PtAuAg2 (C2/m)

The starting structure is a calculated one from the Alexandria database (agm003166385).

Method
Our DFT code relaxed the cell in r2SCAN, with our DFT code's soft PAW datasets, plane waves to 500 eV, Gaussian smearing of 0.1 eV. That geometry also served for the hybrid HSE06 (our DFT code) and r2SCAN+SOC (our DFT code). A copy was also relaxed with PBEsol (our DFT code).

Computing times, on virtual CPUs of a shared Intel Xeon server
Method | k-points | One run
r2SCAN (our DFT code) | 13×13×8 | 3.1 min on 1 CPU
r2SCAN (VASP) | 13×13×8 | not given
PBEsol (our DFT code) | 13×13×8 | 2.3 min on 1 CPU
r2SCAN+SOC (our DFT code) | 13×13×8 | 3.4 min on 2 CPUs
HSE06 (our DFT code) | 12×12×8 | 83 s on 8 CPUs
One run is the wall time to compute the 4-atom cell from scratch, at fixed geometry with those k-points, plus any analysis of its bands, orbitals and charges, which differs between methods.

The Fermi velocity is from interpolated bands, which at times puts it 10 to 20% too low. HSE06 tends to make a metal's bands too wide and its moments too large, so a GGA is often nearer to measurement. The density of states is a broadened average over interpolated bands, and can be 20% or more from the value at the Fermi level itself.

Structure
The crystal is monoclinic, C2/m (No. 12), with a = 9.616 Å, b = 2.864 Å, c = 4.919 Å, β = 100.3°. Its sites are Ag 4i (0.748, 0, 0.246); Pt 2a (0, 0, 0); Au 2d (0, 1/2, 1/2).

Stability
At 0 K, PBEsol finds no imaginary vibration at the zone centre.

Properties
Property | Method and value
Formation energy (eV/atom) | r2SCAN gives −0.051, PBEsol gives −0.026
Volume per atom (Å³) | r2SCAN gives 16.66, PBEsol gives 16.18
Bulk modulus (GPa) | PBEsol gives 171
Density of states at E_F (states/eV per atom) | r2SCAN gives 0.36, HSE06 gives 0.29, PBEsol gives 0.38, r2SCAN+SOC gives 0.38
Shear modulus (GPa) | PBEsol gives 45
Debye temperature from elasticity (K) | PBEsol gives 225
Highest phonon at Γ (cm⁻¹) | PBEsol gives 186
Mean Fermi velocity (10⁵ m/s) | r2SCAN gives 8.5, HSE06 gives 10.6, PBEsol gives 8.0, r2SCAN+SOC gives 7.6

It has no band gap in r2SCAN. It has none in HSE06 either.